Relaxed structures: ZrPd2O6

In ZrPd2O6, one Pd atom in 6 was replaced by Ag, Ir or Pt. All runs used one cell of 27 atoms, in which the atoms and the lattice relaxed.

ZrPd2O6 (P-31m), relaxed in r2SCAN (our DFT code):
{"group": "P-31m", "cell": {"a": 5.092, "c": 4.531}, "sites": [["O", "6k", 0, 0.3426, 0.2368], ["Pd", "2c", "1/3", "2/3", 0], ["Zr", "1b", 0, 0, 0.5]]}

ZrPd2O6 (P-31m), relaxed in PBEsol (our DFT code):
{"group": "P-31m", "cell": {"a": 5.088, "c": 4.485}, "sites": [["O", "6k", 0, 0.3424, 0.2369], ["Pd", "2c", "1/3", "2/3", 0], ["Zr", "1b", 0, 0, 0.5]]}

ZrPd2O6 (P-31m), relaxed in r2SCAN+D3(BJ)-ATM (our DFT code):
{"group": "P-31m", "cell": {"a": 5.086, "c": 4.519}, "sites": [["O", "6k", 0, 0.3427, 0.2371], ["Pd", "2c", "1/3", "2/3", 0], ["Zr", "1b", 0, 0, 0.5]]}

Ag substituting for Pd in ZrPd2O6 (P-31m), 1 in 6, spin-polarized, relaxed in r2SCAN (our DFT code):
{"group": "R32", "cell": {"a": 8.87, "c": 13.565}, "sites": [["Ag", "3b", 0, 0, 0.5], ["O", "18f", 0.1031, 0.2183, 0.0878], ["O", "18f", 0.1047, 0.5452, 0.0853], ["O", "18f", 0.1061, 0.219, 0.7547], ["Pd", "6c", 0, 0, 0.1669], ["Pd", "9e", 0, 0.3356, 0.5], ["Zr", "9d", 0, 0.6685, 0]]}

Ag substituting for Pd in ZrPd2O6 (P-31m), 1 in 6, spin-polarized, relaxed in PBEsol (our DFT code):
{"group": "R32", "cell": {"a": 8.87, "c": 13.407}, "sites": [["Ag", "3b", 0, 0, 0.5], ["O", "18f", 0.1029, 0.2184, 0.0877], ["O", "18f", 0.1036, 0.5439, 0.0844], ["O", "18f", 0.1062, 0.2189, 0.7548], ["Pd", "6c", 0, 0, 0.1668], ["Pd", "9e", 0, 0.3357, 0.5], ["Zr", "9d", 0, 0.6684, 0]]}

Ag substituting for Pd in ZrPd2O6 (P-31m), 1 in 6, spin-polarized, relaxed in r2SCAN+D3(BJ)-ATM (our DFT code):
{"group": "R32", "cell": {"a": 8.859, "c": 13.53}, "sites": [["Ag", "3b", 0, 0, 0.5], ["O", "18f", 0.103, 0.2183, 0.0877], ["O", "18f", 0.1049, 0.5452, 0.0852], ["O", "18f", 0.106, 0.2189, 0.7546], ["Pd", "6c", 0, 0, 0.1669], ["Pd", "9e", 0, 0.3356, 0.5], ["Zr", "9d", 0, 0.6685, 0]]}

Ag substituting for Pd in ZrPd2O6 (P-31m), 1 in 6, spin-polarized, relaxed in HSE06 (VASP):
{"group": "R32", "cell": {"a": 8.813, "c": 13.562}, "sites": [["Ag", "3b", 0, 0, 0.5], ["O", "18f", 0.1028, 0.218, 0.0887], ["O", "18f", 0.1056, 0.5457, 0.086], ["O", "18f", 0.1059, 0.219, 0.7553], ["Pd", "6c", 0, 0, 0.1671], ["Pd", "9e", 0, 0.3356, 0.5], ["Zr", "9d", 0, 0.6691, 0]]}

Ir substituting for Pd in ZrPd2O6 (P-31m), 1 in 6, spin-polarized, relaxed in r2SCAN (our DFT code):
{"group": "R32", "cell": {"a": 8.852, "c": 13.55}, "sites": [["Ir", "3b", 0, 0, 0.5], ["O", "18f", 0.1049, 0.2186, 0.7538], ["O", "18f", 0.1053, 0.2186, 0.0879], ["O", "18f", 0.1063, 0.2195, 0.4221], ["Pd", "6c", 0, 0, 0.167], ["Pd", "9e", 0, 0.3344, 0.5], ["Zr", "9d", 0, 0.668, 0]]}

Ir substituting for Pd in ZrPd2O6 (P-31m), 1 in 6, spin-polarized, relaxed in PBEsol (our DFT code):
{"group": "R32", "cell": {"a": 8.845, "c": 13.417}, "sites": [["Ir", "3b", 0, 0, 0.5], ["O", "18f", 0.1046, 0.2177, 0.4215], ["O", "18f", 0.1047, 0.2185, 0.7536], ["O", "18f", 0.1064, 0.2185, 0.0879], ["Pd", "6c", 0, 0, 0.1671], ["Pd", "9e", 0, 0.3342, 0.5], ["Zr", "9d", 0, 0.6682, 0]]}

Ir substituting for Pd in ZrPd2O6 (P-31m), 1 in 6, spin-polarized, relaxed in r2SCAN+D3(BJ)-ATM (our DFT code):
{"group": "R32", "cell": {"a": 8.842, "c": 13.512}, "sites": [["Ir", "3b", 0, 0, 0.5], ["O", "18f", 0.1047, 0.2186, 0.7537], ["O", "18f", 0.1052, 0.2185, 0.0878], ["O", "18f", 0.1062, 0.2195, 0.4219], ["Pd", "6c", 0, 0, 0.167], ["Pd", "9e", 0, 0.3344, 0.5], ["Zr", "9d", 0, 0.668, 0]]}

Ir substituting for Pd in ZrPd2O6 (P-31m), 1 in 6, spin-polarized, relaxed in HSE06 (VASP):
{"group": "R32", "cell": {"a": 8.799, "c": 13.546}, "sites": [["Ir", "3b", 0, 0, 0.5], ["O", "18f", 0.1045, 0.2186, 0.0883], ["O", "18f", 0.1052, 0.221, 0.4218], ["O", "18f", 0.1052, 0.2184, 0.755], ["Pd", "6c", 0, 0, 0.1666], ["Pd", "9e", 0, 0.3352, 0.5], ["Zr", "9d", 0, 0.6669, 0]]}

Pt substituting for Pd in ZrPd2O6 (P-31m), 1 in 6, relaxed in r2SCAN (our DFT code):
{"group": "R32", "cell": {"a": 8.85, "c": 13.545}, "sites": [["O", "18f", 0.1045, 0.2187, 0.0876], ["O", "18f", 0.1053, 0.2187, 0.7542], ["O", "18f", 0.1058, 0.2206, 0.4215], ["Pd", "6c", 0, 0, 0.1666], ["Pd", "9e", 0, 0.3348, 0.5], ["Pt", "3b", 0, 0, 0.5], ["Zr", "9d", 0, 0.6673, 0]]}

Pt substituting for Pd in ZrPd2O6 (P-31m), 1 in 6, relaxed in PBEsol (our DFT code):
{"group": "R32", "cell": {"a": 8.846, "c": 13.406}, "sites": [["O", "18f", 0.1046, 0.2187, 0.0875], ["O", "18f", 0.1055, 0.2187, 0.7542], ["O", "18f", 0.1058, 0.2205, 0.4214], ["Pd", "6c", 0, 0, 0.1667], ["Pd", "9e", 0, 0.3349, 0.5], ["Pt", "3b", 0, 0, 0.5], ["Zr", "9d", 0, 0.6675, 0]]}

Pt substituting for Pd in ZrPd2O6 (P-31m), 1 in 6, relaxed in r2SCAN+D3(BJ)-ATM (our DFT code):
{"group": "R32", "cell": {"a": 8.84, "c": 13.508}, "sites": [["O", "18f", 0.1044, 0.2187, 0.0874], ["O", "18f", 0.1053, 0.2186, 0.7541], ["O", "18f", 0.1057, 0.2206, 0.4214], ["Pd", "6c", 0, 0, 0.1666], ["Pd", "9e", 0, 0.3348, 0.5], ["Pt", "3b", 0, 0, 0.5], ["Zr", "9d", 0, 0.6673, 0]]}

Pt substituting for Pd in ZrPd2O6 (P-31m), 1 in 6, relaxed in HSE06 (VASP):
{"group": "R32", "cell": {"a": 8.794, "c": 13.547}, "sites": [["O", "18f", 0.104, 0.2186, 0.0883], ["O", "18f", 0.1052, 0.2186, 0.755], ["O", "18f", 0.1058, 0.2214, 0.4219], ["Pd", "6c", 0, 0, 0.1666], ["Pd", "9e", 0, 0.335, 0.5], ["Pt", "3b", 0, 0, 0.5], ["Zr", "9d", 0, 0.6672, 0]]}
